Relaxed structures: Co3Sn2S2

In Co3Sn2S2, every Sn atom was replaced by Ti or Ge. Each began in the structure of Co3Sn2S2, and the atoms and the lattice relaxed within its symmetry.

Co3Sn2S2 (R-3m), spin-polarized, relaxed in BLYP (VASP):
{"group": "R-3m", "cell": {"a": 5.555, "c": 13.41}, "sites": [["Co", "9d", 0, 0.5, 0.5], ["S", "6c", 0, 0, 0.2776], ["Sn", "3a", 0, 0, 0], ["Sn", "3b", 0, 0, 0.5]]}

Co3Sn2S2 (R-3m), spin-polarized, relaxed in LDA (CP2K):
{"group": "R-3m", "cell": {"a": 5.267, "c": 12.863}, "sites": [["Co", "9d", 0, 0.5, 0.5], ["S", "6c", 0, 0, 0.2816], ["Sn", "3a", 0, 0, 0], ["Sn", "3b", 0, 0, 0.5]]}

Co3Ge2S2 (R-3m), spin-polarized, relaxed in BLYP (VASP):
{"group": "R-3m", "cell": {"a": 5.374, "c": 12.707}, "sites": [["Co", "9d", 0, 0.5, 0.5], ["Ge", "3a", 0, 0, 0], ["Ge", "3b", 0, 0, 0.5], ["S", "6c", 0, 0, 0.2858]]}

Co3Ge2S2 (R-3m), spin-polarized, relaxed in LDA (CP2K):
{"group": "R-3m", "cell": {"a": 5.071, "c": 12.186}, "sites": [["Co", "9d", 0, 0.5, 0.5], ["Ge", "3a", 0, 0, 0], ["Ge", "3b", 0, 0, 0.5], ["S", "6c", 0, 0, 0.2906]]}

Co3Ti2S2 (R-3m), held on the lattice of Co3Sn2S2, spin-polarized, relaxed in PBEsol (GPAW):
{"group": "R-3m", "cell": {"a": 5.295, "c": 12.969}, "sites": [["Co", "9d", 0, 0.5, 0.5], ["S", "6c", 0, 0, 0.287], ["Ti", "3a", 0, 0, 0], ["Ti", "3b", 0, 0, 0.5]]}

Co3Ti2S2 (R-3m), held on the lattice of Co3Sn2S2, spin-polarized, relaxed in BLYP (VASP):
{"group": "R-3m", "cell": {"a": 5.555, "c": 13.412}, "sites": [["Co", "9d", 0, 0.5, 0.5], ["S", "6c", 0, 0, 0.2821], ["Ti", "3a", 0, 0, 0], ["Ti", "3b", 0, 0, 0.5]]}

Co3Ti2S2 (R-3m), held on the lattice of Co3Sn2S2, spin-polarized, relaxed in LDA (CP2K):
{"group": "R-3m", "cell": {"a": 5.267, "c": 12.863}, "sites": [["Co", "9d", 0, 0.5, 0.5], ["S", "6c", 0, 0, 0.2864], ["Ti", "3a", 0, 0, 0], ["Ti", "3b", 0, 0, 0.5]]}
